Relaxed structures: Cu4TeSe5

In Cu4TeSe5, one Se atom in 20 (next to 4 Cu) was replaced by P, As or Sb. All runs used one cell of 40 atoms, in which the atoms and the lattice relaxed.

Cu4TeSe5 (Pmmn), relaxed in r2SCAN+rVV10:
{"group": "Pmmn", "origin": 2, "cell": {"a": 7.652, "b": 8.232, "c": 6.539}, "sites": [["Cu", "4e", 0.25, 0.5079, 0.0053], ["Cu", "4f", 0.0181, 0.75, 0.4487], ["Se", "2b", 0.25, 0.75, 0.2196], ["Se", "8g", 0.0017, 0.6049, 0.7714], ["Te", "2a", 0.25, 0.25, 0.772]]}

P substituting for Se (next to 4 Cu) in Cu4TeSe5 (Pmmn), 1 in 20, relaxed in r2SCAN:
{"group": "Fmm2", "cell": {"a": 15.107, "b": 16.598, "c": 13.19}, "sites": [["Cu", "8c", 0, 0.1176, 0.7498], ["Cu", "8c", 0, 0.1212, 0.2475], ["Cu", "8d", 0.0901, 0, 0.526], ["Cu", "8d", 0.1213, 0, 0.0283], ["Cu", "16e", 0.1361, 0.2498, 0.9748], ["Cu", "16e", 0.2486, 0.1279, 0.7502], ["P", "4a", 0, 0, 0.6559], ["Se", "4a", 0, 0, 0.1383], ["Se", "8b", 0.25, 0.25, 0.357], ["Se", "16e", 0.1243, 0.0713, 0.3624], ["Se", "16e", 0.1246, 0.1789, 0.6358], ["Se", "16e", 0.1251, 0.1771, 0.1355], ["Se", "16e", 0.1257, 0.0718, 0.8661], ["Te", "8c", 0, 0.2487, 0.8643], ["Te", "8d", 0.2367, 0, 0.6304]]}

P substituting for Se (next to 4 Cu) in Cu4TeSe5 (Pmmn), 1 in 20, relaxed in PBEsol:
{"group": "Fmm2", "cell": {"a": 14.906, "b": 16.298, "c": 13.072}, "sites": [["Cu", "8c", 0, 0.1184, 0.7496], ["Cu", "8c", 0, 0.1208, 0.247], ["Cu", "8d", 0.0886, 0, 0.5237], ["Cu", "8d", 0.1227, 0, 0.0277], ["Cu", "16e", 0.1361, 0.2498, 0.9762], ["Cu", "16e", 0.2487, 0.1277, 0.7506], ["P", "4a", 0, 0, 0.6574], ["Se", "4a", 0, 0, 0.1377], ["Se", "8b", 0.25, 0.25, 0.3565], ["Se", "16e", 0.1242, 0.0737, 0.3625], ["Se", "16e", 0.1243, 0.177, 0.6359], ["Se", "16e", 0.1255, 0.1739, 0.1349], ["Se", "16e", 0.1258, 0.0743, 0.8667], ["Te", "8c", 0, 0.2492, 0.8638], ["Te", "8d", 0.2347, 0, 0.6306]]}

As substituting for Se (next to 4 Cu) in Cu4TeSe5 (Pmmn), 1 in 20, relaxed in r2SCAN:
{"group": "Fmm2", "cell": {"a": 15.086, "b": 16.652, "c": 13.25}, "sites": [["As", "4a", 0, 0, 0.6564], ["Cu", "8c", 0, 0.1215, 0.2459], ["Cu", "8c", 0, 0.1225, 0.7546], ["Cu", "8d", 0.0942, 0, 0.5205], ["Cu", "8d", 0.1211, 0, 0.0284], ["Cu", "16e", 0.1374, 0.2491, 0.4758], ["Cu", "16e", 0.2483, 0.1278, 0.75], ["Se", "4a", 0, 0, 0.1383], ["Se", "8b", 0.25, 0.25, 0.3569], ["Se", "16e", 0.1242, 0.1787, 0.6374], ["Se", "16e", 0.1252, 0.1777, 0.1351], ["Se", "16e", 0.1253, 0.0713, 0.3593], ["Se", "16e", 0.1258, 0.0716, 0.8669], ["Te", "8c", 0, 0.2484, 0.3672], ["Te", "8d", 0.2364, 0, 0.6303]]}

As substituting for Se (next to 4 Cu) in Cu4TeSe5 (Pmmn), 1 in 20, relaxed in PBEsol:
{"group": "Fmm2", "cell": {"a": 14.862, "b": 16.359, "c": 13.137}, "sites": [["As", "4a", 0, 0, 0.6593], ["Cu", "8c", 0, 0.1213, 0.2456], ["Cu", "8c", 0, 0.1238, 0.7552], ["Cu", "8d", 0.0906, 0, 0.5178], ["Cu", "8d", 0.1228, 0, 0.0279], ["Cu", "16e", 0.1383, 0.2491, 0.4773], ["Cu", "16e", 0.2483, 0.1275, 0.7499], ["Se", "4a", 0, 0, 0.1377], ["Se", "8b", 0.25, 0.25, 0.3555], ["Se", "16e", 0.1238, 0.1771, 0.6375], ["Se", "16e", 0.125, 0.0736, 0.3594], ["Se", "16e", 0.1254, 0.1742, 0.1342], ["Se", "16e", 0.1262, 0.074, 0.8676], ["Te", "8c", 0, 0.2476, 0.3677], ["Te", "8d", 0.2334, 0, 0.6301]]}

Sb substituting for Se (next to 4 Cu) in Cu4TeSe5 (Pmmn), 1 in 20, relaxed in r2SCAN:
{"group": "Fmm2", "cell": {"a": 15.354, "b": 16.67, "c": 13.228}, "sites": [["Cu", "8c", 0, 0.1233, 0.2437], ["Cu", "8c", 0, 0.1252, 0.7568], ["Cu", "8d", 0.1148, 0, 0.0254], ["Cu", "8d", 0.1267, 0, 0.5168], ["Cu", "16e", 0.1362, 0.2494, 0.4762], ["Cu", "16e", 0.2495, 0.1293, 0.7522], ["Sb", "4a", 0, 0, 0.6381], ["Se", "4a", 0, 0, 0.1404], ["Se", "8b", 0.25, 0.25, 0.36], ["Se", "16e", 0.1238, 0.0719, 0.8648], ["Se", "16e", 0.1251, 0.1804, 0.1359], ["Se", "16e", 0.1254, 0.176, 0.6386], ["Se", "16e", 0.1257, 0.0718, 0.3585], ["Te", "8c", 0, 0.2467, 0.369], ["Te", "8d", 0.2494, 0, 0.1368]]}

Sb substituting for Se (next to 4 Cu) in Cu4TeSe5 (Pmmn), 1 in 20, relaxed in PBEsol:
{"group": "Fmm2", "cell": {"a": 15.204, "b": 16.36, "c": 13.092}, "sites": [["Cu", "8c", 0, 0.1235, 0.2427], ["Cu", "8c", 0, 0.1257, 0.7561], ["Cu", "8d", 0.1146, 0, 0.0238], ["Cu", "8d", 0.1283, 0, 0.5164], ["Cu", "16e", 0.1357, 0.2484, 0.4775], ["Cu", "16e", 0.2498, 0.1295, 0.7526], ["Sb", "4a", 0, 0, 0.637], ["Se", "4a", 0, 0, 0.1405], ["Se", "8b", 0.25, 0.25, 0.3603], ["Se", "16e", 0.124, 0.0742, 0.8643], ["Se", "16e", 0.1252, 0.0742, 0.3592], ["Se", "16e", 0.1253, 0.1732, 0.6382], ["Se", "16e", 0.1257, 0.1779, 0.1357], ["Te", "8c", 0, 0.2462, 0.3687], ["Te", "8d", 0.2477, 0, 0.138]]}

Sb substituting for Se (next to 4 Cu) in Cu4TeSe5 (Pmmn), 1 in 20, relaxed in r2SCAN+rVV10:
{"group": "Fmm2", "cell": {"a": 15.215, "b": 16.567, "c": 13.192}, "sites": [["Cu", "8c", 0, 0.1234, 0.2439], ["Cu", "8c", 0, 0.1253, 0.7572], ["Cu", "8d", 0.1146, 0, 0.0255], ["Cu", "8d", 0.1263, 0, 0.5168], ["Cu", "16e", 0.1367, 0.2493, 0.4763], ["Cu", "16e", 0.2495, 0.1293, 0.7518], ["Sb", "4a", 0, 0, 0.6392], ["Se", "4a", 0, 0, 0.1414], ["Se", "8b", 0.25, 0.25, 0.3588], ["Se", "16e", 0.1242, 0.0725, 0.8656], ["Se", "16e", 0.1251, 0.1797, 0.1351], ["Se", "16e", 0.1252, 0.1754, 0.6379], ["Se", "16e", 0.1258, 0.0724, 0.3591], ["Te", "8c", 0, 0.2465, 0.3688], ["Te", "8d", 0.2495, 0, 0.1372]]}
